Relaxed structures: CoPt5

In CoPt5, every Pt atom was replaced by Ni, Pd or Au. Each began in the structure of CoPt5, and the atoms and the lattice relaxed within its symmetry.

CoPt5 (Cmmm), spin-polarized, relaxed in N12 (VASP):
{"group": "Cmmm", "cell": {"a": 3.854, "b": 11.644, "c": 3.878}, "sites": [["Co", "2a", 0, 0, 0], ["Pt", "2c", 0, 0.5, 0.5], ["Pt", "4i", 0, 0.3396, 0], ["Pt", "4j", 0, 0.1641, 0.5]]}

CoPd5 (Cmmm), spin-polarized, relaxed in PBEsol (VASP):
{"group": "Cmmm", "cell": {"a": 3.805, "b": 11.493, "c": 3.839}, "sites": [["Co", "2a", 0, 0, 0], ["Pd", "2c", 0, 0.5, 0.5], ["Pd", "4i", 0, 0.3378, 0], ["Pd", "4j", 0, 0.1634, 0.5]]}

CoAu5 (Cmmm), spin-polarized, not the ground state, relaxed in N12 (VASP):
{"group": "Cmmm", "cell": {"a": 4.019, "b": 12.135, "c": 4.034}, "sites": [["Au", "2c", 0, 0.5, 0.5], ["Au", "4i", 0, 0.3383, 0], ["Au", "4j", 0, 0.1622, 0.5], ["Co", "2a", 0, 0, 0]]}

CoAu5 (Cmmm), held on the lattice of CoPt5, spin-polarized, relaxed in PBEsol (VASP):
{"group": "Cmmm", "cell": {"a": 3.851, "b": 11.595, "c": 3.866}, "sites": [["Au", "2c", 0, 0.5, 0.5], ["Au", "4i", 0, 0.3379, 0], ["Au", "4j", 0, 0.1621, 0.5], ["Co", "2a", 0, 0, 0]]}
